Relaxed structures: Mn2CoAl

The amount of Au in Mn2CoAl was varied, by putting it in place of one Al atom in cells of 64, 32 and 16 atoms. In each cell the atoms and the lattice relaxed.

Mn2CoAl (F-43m), spin-polarized, relaxed in MS0 (VASP) (doubtful: the run may have ended in a false, metastable or unconverged electronic or spin state):
{"group": "F-43m", "cell": {"a": 5.885}, "sites": [["Al", "4d", 0.25, 0.25, 0.75], ["Co", "4b", 0, 0, 0.5], ["Mn", "4a", 0, 0, 0], ["Mn", "4c", 0.25, 0.25, 0.25]]}

Au substituting for Al in Mn2CoAl (F-43m), 6.25% Au, spin-polarized, relaxed in r2SCAN (our DFT code) (doubtful: the run may have ended in a false, metastable or unconverged electronic or spin state):
{"group": "I-43m", "cell": {"a": 11.807}, "sites": [["Al", "6b", 0, 0, 0.5], ["Al", "24g", 0.0013, 0.2508, 0.2508], ["Au", "2a", 0, 0, 0], ["Co", "8c", 0.1322, 0.1322, 0.8678], ["Co", "24g", 0.1245, 0.3754, 0.6246], ["Mn", "8c", 0.1243, 0.1243, 0.1243], ["Mn", "8c", 0.2478, 0.2478, 0.2478], ["Mn", "12d", 0, 0.25, 0.5], ["Mn", "12e", 0, 0, 0.251], ["Mn", "24g", 0.1253, 0.1253, 0.6271]]}

Au substituting for Al in Mn2CoAl (F-43m), 6.25% Au, spin-polarized, relaxed in PBEsol (our DFT code) (doubtful):
{"group": "I-43m", "cell": {"a": 11.331}, "sites": [["Al", "6b", 0, 0, 0.5], ["Al", "24g", 0.0004, 0.2514, 0.7486], ["Au", "2a", 0, 0, 0], ["Co", "8c", 0.1294, 0.1294, 0.8706], ["Co", "24g", 0.1244, 0.1244, 0.3749], ["Mn", "8c", 0.1283, 0.1283, 0.1283], ["Mn", "8c", 0.2498, 0.2498, 0.2498], ["Mn", "12d", 0, 0.25, 0.5], ["Mn", "12e", 0, 0, 0.249], ["Mn", "24g", 0.1247, 0.1247, 0.6249]]}

Au substituting for Al in Mn2CoAl (F-43m), 12.5% Au, spin-polarized, relaxed in r2SCAN (our DFT code) (doubtful: the run may have ended in a false, metastable or unconverged electronic or spin state):
{"group": "F-43m", "cell": {"a": 11.808}, "sites": [["Al", "4b", 0, 0, 0.5], ["Al", "24g", 0.0009, 0.25, 0.25], ["Au", "4a", 0, 0, 0], ["Co", "16e", 0.1249, 0.1249, 0.3751], ["Co", "16e", 0.1311, 0.1311, 0.8689], ["Mn", "4c", 0.25, 0.25, 0.25], ["Mn", "4d", 0.25, 0.25, 0.75], ["Mn", "16e", 0.1249, 0.1249, 0.1249], ["Mn", "16e", 0.1266, 0.1266, 0.6266], ["Mn", "24f", 0, 0, 0.2515]]}

Au substituting for Al in Mn2CoAl (F-43m), 12.5% Au, spin-polarized, relaxed in PBEsol (our DFT code) (doubtful):
{"group": "F-43m", "cell": {"a": 11.37}, "sites": [["Al", "4b", 0, 0, 0.5], ["Al", "24g", 0.0004, 0.25, 0.75], ["Au", "4a", 0, 0, 0], ["Co", "16e", 0.1242, 0.1242, 0.3758], ["Co", "16e", 0.1292, 0.1292, 0.8708], ["Mn", "4c", 0.25, 0.25, 0.25], ["Mn", "4d", 0.25, 0.25, 0.75], ["Mn", "16e", 0.1244, 0.1244, 0.6244], ["Mn", "16e", 0.1283, 0.1283, 0.1283], ["Mn", "24f", 0, 0, 0.2493]]}

Au substituting for Al in Mn2CoAl (F-43m), 25% Au, spin-polarized, relaxed in r2SCAN (our DFT code) (doubtful: the run may have ended in a false, metastable or unconverged electronic or spin state):
{"group": "P-43m", "cell": {"a": 5.937}, "sites": [["Al", "3c", 0, 0.5, 0.5], ["Au", "1a", 0, 0, 0], ["Co", "4e", 0.2602, 0.2602, 0.7398], ["Mn", "1b", 0.5, 0.5, 0.5], ["Mn", "3d", 0, 0, 0.5], ["Mn", "4e", 0.2539, 0.2539, 0.2539]]}

Au substituting for Al in Mn2CoAl (F-43m), 25% Au, spin-polarized, relaxed in PBEsol (our DFT code) (doubtful):
{"group": "P-43m", "cell": {"a": 5.732}, "sites": [["Al", "3c", 0, 0.5, 0.5], ["Au", "1a", 0, 0, 0], ["Co", "4e", 0.2567, 0.2567, 0.7433], ["Mn", "1b", 0.5, 0.5, 0.5], ["Mn", "3d", 0, 0, 0.5], ["Mn", "4e", 0.2553, 0.2553, 0.2553]]}

Au substituting for Al in Mn2CoAl (F-43m), 25% Au, spin-polarized, relaxed in r2SCAN+rVV10 (VASP) (doubtful: the run may have ended in a false, metastable or unconverged electronic or spin state):
{"group": "P-43m", "cell": {"a": 5.92}, "sites": [["Al", "3c", 0, 0.5, 0.5], ["Au", "1a", 0, 0, 0], ["Co", "4e", 0.2603, 0.2603, 0.7397], ["Mn", "1b", 0.5, 0.5, 0.5], ["Mn", "3d", 0, 0, 0.5], ["Mn", "4e", 0.254, 0.254, 0.254]]}

Au substituting for Al in Mn2CoAl (F-43m), 25% Au, spin-polarized, relaxed in MS0 (VASP) (doubtful: the run may have ended in a false, metastable or unconverged electronic or spin state):
{"group": "P-43m", "cell": {"a": 5.906}, "sites": [["Al", "3c", 0, 0.5, 0.5], ["Au", "1a", 0, 0, 0], ["Co", "4e", 0.2624, 0.2624, 0.7376], ["Mn", "1b", 0.5, 0.5, 0.5], ["Mn", "3d", 0, 0, 0.5], ["Mn", "4e", 0.2558, 0.2558, 0.2558]]}
